Crystal record: HSbSe2 (C2/m)

This crystal was modelled from HSbS2 (C2/m) by replacing S by Se.

We optimised the atoms and lattice with plane-wave r2SCAN+D3(BJ) in VASP, keeping the symmetry. For comparison we relaxed it with the hybrid HSE06+D3 (VASP) and rev-vdW-DF2 (VASP).

Computing times, on virtual CPUs of a shared Intel Xeon server
Method | k-points | One run
r2SCAN+D3(BJ) (VASP) | 7×4×7 | 4.1 min on 1 CPU
rev-vdW-DF2 (VASP) | 7×4×7 | 2.4 min on 1 CPU
HSE06+D3 (VASP) | 3×2×3 | 6.3 min on 1 CPU
ωB97X (VASP) | 4×3×4 | 6.5 min on 8 CPUs
One run is the wall time to compute the 8-atom cell from scratch, at fixed geometry with those k-points, plus any analysis of its bands, orbitals and charges, which differs between methods. Semilocal runs correct the energies, forces and stresses of HSE06+D3 (VASP) for a coarse k-mesh, and a single run's time leaves them out.

Spin-orbit coupling is left out of the properties listed below, though the crystal holds Sb. Optical values are for the mean permittivity over polarisations, from direct transitions, broadened by 0.1 eV or more, and lack excitons, local fields and phonons. They have a k-mesh of their own (10×6×10), which can leave them a few per cent off. For HSE06+D3 they come from its own bands, often on a coarser mesh. The onset of absorption is not the band gap. In tests on known crystals, it was typically 23% too low in PBEsol and 8% too low in r2SCAN, but 9% too high with the hybrid HSE06. In tests on transparent crystals, the index at 589 nm was typically 11% too high in PBEsol and 6% too high in r2SCAN, and 3 or 4% off with the hybrid HSE06. HSE06+D3 (VASP): In tests on layered crystals, this functional mostly had a layer's own lattice within 1%, but put the layers 2 to 3% too far apart. The HSE06+D3 k-mesh is coarse, which can put its gap about 0.1 eV off.

Property | Method and value
Band gap (eV) | r2SCAN+D3(BJ) gives 0.91, HSE06+D3 gives 1.35, rev-vdW-DF2 gives 0.55
Formation energy (eV/atom) | r2SCAN+D3(BJ) gives −0.171, rev-vdW-DF2 gives −0.122
Volume per atom (Å³) | r2SCAN+D3(BJ) gives 23.42, HSE06+D3 gives 24.18, rev-vdW-DF2 gives 23.41
Onset of strong absorption (10 per μm), in eV | r2SCAN+D3(BJ) gives 2.16, HSE06+D3 gives 2.57, rev-vdW-DF2 gives 1.84
Reflectance at 589 nm (%) | r2SCAN+D3(BJ) gives 37.3, HSE06+D3 gives 30.4, rev-vdW-DF2 gives 46.6

In r2SCAN+D3(BJ) the gap is indirect; the valence edge is mainly Se p; the conduction edge is mainly Se p and Sb p. ωB97X typically makes a semiconductor's gap 4.2 eV too wide. The hybrid ωB97X in the program VASP disagrees on the band gap, giving 5.44 eV. Local-orbital LDA in the program SIESTA disagrees on the volume per atom, giving 21.13 Å³.

At 0 K, rev-vdW-DF2 finds no imaginary vibration at the zone centre.

The crystal is monoclinic, C2/m (No. 12), with a = 15.156 Å, b = 4.046 Å, c = 6.163 Å, β = 97.5°. Its sites are H 4i (0.4122, 0, 0.003); Se 4i (0.1613, 0, 0.330), 4i (0.4250, 0, 0.245); Sb 4i (0.2074, 0, 0.745).